Relaxed structures: CdInAlO4

Hydrostatic pressure was applied to CdInAlO4. The atoms and the lattice relaxed at each pressure.

CdInAlO4 (R3m), at 5 GPa, relaxed in PBE (VASP):
{"group": "R3m", "cell": {"a": 3.319, "c": 27.098}, "sites": [["Al", "3a", 0, 0, 0.2159], ["Cd", "3a", 0, 0, 0.7777], ["In", "3a", 0, 0, 0.9904], ["O", "3a", 0, 0, 0.1479], ["O", "3a", 0, 0, 0.2856], ["O", "3a", 0, 0, 0.698], ["O", "3a", 0, 0, 0.8845]]}

CdInAlO4 (R3m), at 10 GPa, relaxed in PBE (VASP):
{"group": "R3m", "cell": {"a": 3.282, "c": 26.948}, "sites": [["Al", "3a", 0, 0, 0.7841], ["Cd", "3a", 0, 0, 0.2226], ["In", "3a", 0, 0, 0.0096], ["O", "3a", 0, 0, 0.1155], ["O", "3a", 0, 0, 0.3018], ["O", "3a", 0, 0, 0.7145], ["O", "3a", 0, 0, 0.852]]}

CdInAlO4 (R3m), at 15 GPa, relaxed in PBE (VASP):
{"group": "R3m", "cell": {"a": 3.248, "c": 26.821}, "sites": [["Al", "3a", 0, 0, 0.7842], ["Cd", "3a", 0, 0, 0.2229], ["In", "3a", 0, 0, 0.0095], ["O", "3a", 0, 0, 0.1154], ["O", "3a", 0, 0, 0.3016], ["O", "3a", 0, 0, 0.7146], ["O", "3a", 0, 0, 0.8518]]}
